Relaxed structures: Ca3Mg2In2

The outermost plane of Ca on both faces of a (001) film of Ca3Mg2In2 was replaced by Li, Sr or Ba. The film has 7 atoms in its cell. They relaxed, at the in-plane lattice that an earlier step gave it.

A (001) film of Ca3Mg2In2, about 10 Å thick (on the ordered crystal's own axes), relaxed in PBEsol (our DFT code):
7
Lattice="5.0167 0 0 0 3.7172 0 0 0 21.3976" pbc="T T F"
Ca 0 1.859 6.538
In 2.508 0 7.683
Mg 0 0 9.232
Ca 2.508 1.859 10.699
Mg 0 0 12.165
In 2.508 0 13.715
Ca 0 1.859 14.86

A (001) film of Ca3Mg2In2, about 10 Å thick (on the ordered crystal's own axes), relaxed in r2SCAN (our DFT code):
7
Lattice="5.0167 0 0 0 3.7172 0 0 0 21.3976" pbc="T T F"
Ca 0 1.859 6.494
In 2.508 0 7.66
Mg 0 0 9.218
Ca 2.508 1.859 10.699
Mg 0 0 12.18
In 2.508 0 13.738
Ca 0 1.859 14.904

A (001) film of Ca3Mg2In2, about 10 Å thick (on the ordered crystal's own axes), relaxed in LDA (SIESTA):
7
Lattice="5.0167 0 0 0 3.7172 0 0 0 21.3976" pbc="T T F"
Ca 0 1.859 6.664
In 2.508 0 7.682
Mg 0 0 9.262
Ca 2.508 1.859 10.699
Mg 0 0 12.135
In 2.508 0 13.716
Ca 0 1.859 14.734

A (001) film of Ca3Mg2In2, about 10 Å thick (on the ordered crystal's own axes), with Li for the outermost Ca, relaxed in PBEsol (our DFT code):
7
Lattice="5.0167 0 0 0 3.7172 0 0 0 21.3226" pbc="T T F"
Li 0 1.859 6.792
In 2.508 0 7.69
Mg 0 0 9.16
Ca 2.508 1.859 10.661
Mg 0 0 12.163
In 2.508 0 13.633
Li 0 1.859 14.531

A (001) film of Ca3Mg2In2, about 10 Å thick (on the ordered crystal's own axes), with Li for the outermost Ca, relaxed in r2SCAN (our DFT code):
7
Lattice="5.0167 0 0 0 3.7172 0 0 0 21.3226" pbc="T T F"
Li 0 1.859 6.743
In 2.508 0 7.665
Mg 0 0 9.138
Ca 2.508 1.859 10.661
Mg 0 0 12.184
In 2.508 0 13.657
Li 0 1.859 14.579

A (001) film of Ca3Mg2In2, about 10 Å thick (on the ordered crystal's own axes), with Li for the outermost Ca, relaxed in LDA (SIESTA):
7
Lattice="5.0167 0 0 0 3.7172 0 0 0 21.3226" pbc="T T F"
Li 0 1.859 6.856
In 2.508 0 7.759
Mg 0 0 9.188
Ca 2.508 1.859 10.661
Mg 0 0 12.135
In 2.508 0 13.564
Li 0 1.859 14.467

A (001) film of Ca3Mg2In2, about 10 Å thick (on the ordered crystal's own axes), with Sr for the outermost Ca, relaxed in PBEsol (our DFT code):
7
Lattice="5.0167 0 0 0 3.7172 0 0 0 21.3226" pbc="T T F"
Sr 0 1.859 6.257
In 2.508 0 7.682
Mg 0 0 9.183
Ca 2.508 1.859 10.661
Mg 0 0 12.14
In 2.508 0 13.641
Sr 0 1.859 15.066

A (001) film of Ca3Mg2In2, about 10 Å thick (on the ordered crystal's own axes), with Sr for the outermost Ca, relaxed in r2SCAN (our DFT code):
7
Lattice="5.0167 0 0 0 3.7172 0 0 0 21.3226" pbc="T T F"
Sr 0 1.859 6.201
In 2.508 0 7.666
Mg 0 0 9.168
Ca 2.508 1.859 10.661
Mg 0 0 12.154
In 2.508 0 13.657
Sr 0 1.859 15.121

A (001) film of Ca3Mg2In2, about 10 Å thick (on the ordered crystal's own axes), with Sr for the outermost Ca, relaxed in LDA (SIESTA):
7
Lattice="5.0167 0 0 0 3.7172 0 0 0 21.3226" pbc="T T F"
Sr 0 1.859 6.417
In 2.508 0 7.683
Mg 0 0 9.217
Ca 2.508 1.859 10.661
Mg 0 0 12.106
In 2.508 0 13.64
Sr 0 1.859 14.905

A (001) film of Ca3Mg2In2, about 10 Å thick (on the ordered crystal's own axes), with Ba for the outermost Ca, relaxed in PBEsol (our DFT code):
7
Lattice="5.0167 0 0 0 3.7172 0 0 0 21.3226" pbc="T T F"
Ba 0 1.859 6.074
In 2.508 0 7.7
Mg 0 0 9.173
Ca 2.508 1.859 10.661
Mg 0 0 12.15
In 2.508 0 13.622
Ba 0 1.859 15.249

A (001) film of Ca3Mg2In2, about 10 Å thick (on the ordered crystal's own axes), with Ba for the outermost Ca, relaxed in r2SCAN (our DFT code):
7
Lattice="5.0167 0 0 0 3.7172 0 0 0 21.3226" pbc="T T F"
Ba 0 1.859 5.983
In 2.508 0 7.686
Mg 0 0 9.152
Ca 2.508 1.859 10.661
Mg 0 0 12.171
In 2.508 0 13.637
Ba 0 1.859 15.339

A (001) film of Ca3Mg2In2, about 10 Å thick (on the ordered crystal's own axes), with Ba for the outermost Ca, relaxed in LDA (SIESTA):
7
Lattice="5.0167 0 0 0 3.7172 0 0 0 21.3226" pbc="T T F"
Ba 0 1.859 6.218
In 2.508 0 7.706
Mg 0 0 9.209
Ca 2.508 1.859 10.661
Mg 0 0 12.113
In 2.508 0 13.617
Ba 0 1.859 15.104
